Relaxed structures: Sn2GeSi

In Sn2GeSi, every Ge atom was replaced by C or Pb. Each began in the structure of Sn2GeSi, and the atoms and the lattice relaxed within its symmetry.

Sn2GeSi (R3m), relaxed in r2SCAN+rVV10 (our DFT code):
{"group": "R3m", "cell": {"a": 4.275, "c": 42.119}, "sites": [["Ge", "3a", 0, 0, 0.2473], ["Ge", "3a", 0, 0, 0.9311], ["Si", "3a", 0, 0, 0.1903], ["Si", "3a", 0, 0, 0.4416], ["Sn", "3a", 0, 0, 0.5034], ["Sn", "3a", 0, 0, 0.6879], ["Sn", "3a", 0, 0, 0.7547], ["Sn", "3a", 0, 0, 0.9937]]}

Sn2GeSi (R3m), relaxed in MS1 (VASP):
{"group": "R3m", "cell": {"a": 4.293, "c": 42.274}, "sites": [["Ge", "3a", 0, 0, 0.0685], ["Ge", "3a", 0, 0, 0.7527], ["Si", "3a", 0, 0, 0.5587], ["Si", "3a", 0, 0, 0.8099], ["Sn", "3a", 0, 0, 0.0059], ["Sn", "3a", 0, 0, 0.2455], ["Sn", "3a", 0, 0, 0.312], ["Sn", "3a", 0, 0, 0.4969]]}

Sn2GeSi (R3m), relaxed in HSE06 (our DFT code):
{"group": "R3m", "cell": {"a": 4.289, "c": 42.192}, "sites": [["Ge", "3a", 0, 0, 0.2473], ["Ge", "3a", 0, 0, 0.9313], ["Si", "3a", 0, 0, 0.1901], ["Si", "3a", 0, 0, 0.4415], ["Sn", "3a", 0, 0, 0.5033], ["Sn", "3a", 0, 0, 0.6879], ["Sn", "3a", 0, 0, 0.7547], ["Sn", "3a", 0, 0, 0.994]]}

Sn2GeSi (R3m), relaxed in LDA (CP2K):
{"group": "R3m", "cell": {"a": 4.217, "c": 41.455}, "sites": [["Ge", "3a", 0, 0, 0.0684], ["Ge", "3a", 0, 0, 0.7525], ["Si", "3a", 0, 0, 0.5587], ["Si", "3a", 0, 0, 0.8099], ["Sn", "3a", 0, 0, 0.0057], ["Sn", "3a", 0, 0, 0.2457], ["Sn", "3a", 0, 0, 0.3123], ["Sn", "3a", 0, 0, 0.4968]]}

Sn2CSi (R3m), unstable to distortion according to a learned potential, relaxed in r2SCAN (our DFT code):
{"group": "R3m", "cell": {"a": 3.244, "c": 51.44}, "sites": [["C", "3a", 0, 0, 0.1084], ["C", "3a", 0, 0, 0.7283], ["Si", "3a", 0, 0, 0.5439], ["Si", "3a", 0, 0, 0.7643], ["Sn", "3a", 0, 0, 0.0427], ["Sn", "3a", 0, 0, 0.2553], ["Sn", "3a", 0, 0, 0.3219], ["Sn", "3a", 0, 0, 0.4852]]}

Sn2CSi (R3m), unstable to distortion according to a learned potential, relaxed in PBEsol (our DFT code):
{"group": "R3m", "cell": {"a": 3.226, "c": 50.703}, "sites": [["C", "3a", 0, 0, 0.2718], ["C", "3a", 0, 0, 0.8907], ["Si", "3a", 0, 0, 0.2352], ["Si", "3a", 0, 0, 0.4564], ["Sn", "3a", 0, 0, 0.5146], ["Sn", "3a", 0, 0, 0.6792], ["Sn", "3a", 0, 0, 0.7441], ["Sn", "3a", 0, 0, 0.958]]}

Sn2CSi (R3m), unstable to distortion according to a learned potential, relaxed in r2SCAN+rVV10 (our DFT code):
{"group": "R3m", "cell": {"a": 3.232, "c": 51.005}, "sites": [["C", "3a", 0, 0, 0.2719], ["C", "3a", 0, 0, 0.8913], ["Si", "3a", 0, 0, 0.2356], ["Si", "3a", 0, 0, 0.456], ["Sn", "3a", 0, 0, 0.5145], ["Sn", "3a", 0, 0, 0.6787], ["Sn", "3a", 0, 0, 0.7442], ["Sn", "3a", 0, 0, 0.9578]]}

Sn2CSi (R3m), unstable to distortion according to a learned potential, relaxed in HSE06 (our DFT code):
{"group": "R3m", "cell": {"a": 3.243, "c": 51.18}, "sites": [["C", "3a", 0, 0, 0.2719], ["C", "3a", 0, 0, 0.8911], ["Si", "3a", 0, 0, 0.2359], ["Si", "3a", 0, 0, 0.4566], ["Sn", "3a", 0, 0, 0.5161], ["Sn", "3a", 0, 0, 0.6772], ["Sn", "3a", 0, 0, 0.7444], ["Sn", "3a", 0, 0, 0.9569]]}

Sn2CSi (R3m), unstable to distortion according to a learned potential, relaxed in LDA (CP2K):
{"group": "R3m", "cell": {"a": 3.213, "c": 49.921}, "sites": [["C", "3a", 0, 0, 0.2727], ["C", "3a", 0, 0, 0.892], ["Si", "3a", 0, 0, 0.2356], ["Si", "3a", 0, 0, 0.456], ["Sn", "3a", 0, 0, 0.513], ["Sn", "3a", 0, 0, 0.6795], ["Sn", "3a", 0, 0, 0.7436], ["Sn", "3a", 0, 0, 0.9577]]}

Sn2PbSi (R3m), unstable to distortion according to a learned potential, relaxed in r2SCAN (our DFT code):
{"group": "R3m", "cell": {"a": 4.479, "c": 45.029}, "sites": [["Pb", "3a", 0, 0, 0.0621], ["Pb", "3a", 0, 0, 0.7582], ["Si", "3a", 0, 0, 0.5603], ["Si", "3a", 0, 0, 0.8177], ["Sn", "3a", 0, 0, 0.2443], ["Sn", "3a", 0, 0, 0.3078], ["Sn", "3a", 0, 0, 0.5019], ["Sn", "3a", 0, 0, 0.9977]]}

Sn2PbSi (R3m), unstable to distortion according to a learned potential, relaxed in PBEsol (our DFT code):
{"group": "R3m", "cell": {"a": 4.454, "c": 44.936}, "sites": [["Pb", "3a", 0, 0, 0.0619], ["Pb", "3a", 0, 0, 0.7585], ["Si", "3a", 0, 0, 0.5603], ["Si", "3a", 0, 0, 0.8179], ["Sn", "3a", 0, 0, 0.2442], ["Sn", "3a", 0, 0, 0.3075], ["Sn", "3a", 0, 0, 0.502], ["Sn", "3a", 0, 0, 0.9976]]}

Sn2PbSi (R3m), unstable to distortion according to a learned potential, relaxed in r2SCAN+rVV10 (our DFT code):
{"group": "R3m", "cell": {"a": 4.455, "c": 44.84}, "sites": [["Pb", "3a", 0, 0, 0.2418], ["Pb", "3a", 0, 0, 0.938], ["Si", "3a", 0, 0, 0.1823], ["Si", "3a", 0, 0, 0.4397], ["Sn", "3a", 0, 0, 0.0023], ["Sn", "3a", 0, 0, 0.4981], ["Sn", "3a", 0, 0, 0.6923], ["Sn", "3a", 0, 0, 0.7557]]}

Sn2PbSi (R3m), unstable to distortion according to a learned potential, relaxed in MS1 (VASP):
{"group": "R3m", "cell": {"a": 4.469, "c": 45.043}, "sites": [["Pb", "3a", 0, 0, 0.2422], ["Pb", "3a", 0, 0, 0.9379], ["Si", "3a", 0, 0, 0.1825], ["Si", "3a", 0, 0, 0.4397], ["Sn", "3a", 0, 0, 0.0021], ["Sn", "3a", 0, 0, 0.4981], ["Sn", "3a", 0, 0, 0.6922], ["Sn", "3a", 0, 0, 0.7554]]}

Sn2PbSi (R3m), unstable to distortion according to a learned potential, relaxed in HSE06 (our DFT code):
{"group": "R3m", "cell": {"a": 4.472, "c": 44.933}, "sites": [["Pb", "3a", 0, 0, 0.0621], ["Pb", "3a", 0, 0, 0.7583], ["Si", "3a", 0, 0, 0.5603], ["Si", "3a", 0, 0, 0.8178], ["Sn", "3a", 0, 0, 0.2442], ["Sn", "3a", 0, 0, 0.3077], ["Sn", "3a", 0, 0, 0.5019], ["Sn", "3a", 0, 0, 0.9976]]}

Sn2PbSi (R3m), unstable to distortion according to a learned potential, relaxed in LDA (CP2K):
{"group": "R3m", "cell": {"a": 4.385, "c": 43.624}, "sites": [["Pb", "3a", 0, 0, 0.0629], ["Pb", "3a", 0, 0, 0.7568], ["Si", "3a", 0, 0, 0.5604], ["Si", "3a", 0, 0, 0.8168], ["Sn", "3a", 0, 0, 0.2448], ["Sn", "3a", 0, 0, 0.3087], ["Sn", "3a", 0, 0, 0.5013], ["Sn", "3a", 0, 0, 0.9984]]}

Sn2PbSi (R3m), held on the lattice of Sn2GeSi, relaxed in r2SCAN (our DFT code):
{"group": "R3m", "cell": {"a": 4.293, "c": 42.265}, "sites": [["Pb", "3a", 0, 0, 0.2413], ["Pb", "3a", 0, 0, 0.9378], ["Si", "3a", 0, 0, 0.181], ["Si", "3a", 0, 0, 0.4391], ["Sn", "3a", 0, 0, 0.0025], ["Sn", "3a", 0, 0, 0.4986], ["Sn", "3a", 0, 0, 0.6927], ["Sn", "3a", 0, 0, 0.7569]]}

Sn2PbSi (R3m), held on the lattice of Sn2GeSi, relaxed in PBEsol (our DFT code):
{"group": "R3m", "cell": {"a": 4.274, "c": 42.236}, "sites": [["Pb", "3a", 0, 0, 0.2409], ["Pb", "3a", 0, 0, 0.938], ["Si", "3a", 0, 0, 0.1806], ["Si", "3a", 0, 0, 0.4391], ["Sn", "3a", 0, 0, 0.0026], ["Sn", "3a", 0, 0, 0.4985], ["Sn", "3a", 0, 0, 0.6931], ["Sn", "3a", 0, 0, 0.7572]]}

Sn2PbSi (R3m), held on the lattice of Sn2GeSi, relaxed in r2SCAN+rVV10 (our DFT code):
{"group": "R3m", "cell": {"a": 4.275, "c": 42.124}, "sites": [["Pb", "3a", 0, 0, 0.0621], ["Pb", "3a", 0, 0, 0.7587], ["Si", "3a", 0, 0, 0.5609], ["Si", "3a", 0, 0, 0.819], ["Sn", "3a", 0, 0, 0.243], ["Sn", "3a", 0, 0, 0.3072], ["Sn", "3a", 0, 0, 0.5013], ["Sn", "3a", 0, 0, 0.9976]]}

Sn2PbSi (R3m), held on the lattice of Sn2GeSi, relaxed in HSE06 (our DFT code):
{"group": "R3m", "cell": {"a": 4.289, "c": 42.2}, "sites": [["Pb", "3a", 0, 0, 0.2417], ["Pb", "3a", 0, 0, 0.9376], ["Si", "3a", 0, 0, 0.1814], ["Si", "3a", 0, 0, 0.4392], ["Sn", "3a", 0, 0, 0.0022], ["Sn", "3a", 0, 0, 0.4988], ["Sn", "3a", 0, 0, 0.6925], ["Sn", "3a", 0, 0, 0.7567]]}

Sn2PbSi (R3m), held on the lattice of Sn2GeSi, relaxed in LDA (CP2K):
{"group": "R3m", "cell": {"a": 4.217, "c": 41.454}, "sites": [["Pb", "3a", 0, 0, 0.0629], ["Pb", "3a", 0, 0, 0.7571], ["Si", "3a", 0, 0, 0.5608], ["Si", "3a", 0, 0, 0.8177], ["Sn", "3a", 0, 0, 0.2439], ["Sn", "3a", 0, 0, 0.3082], ["Sn", "3a", 0, 0, 0.501], ["Sn", "3a", 0, 0, 0.9984]]}
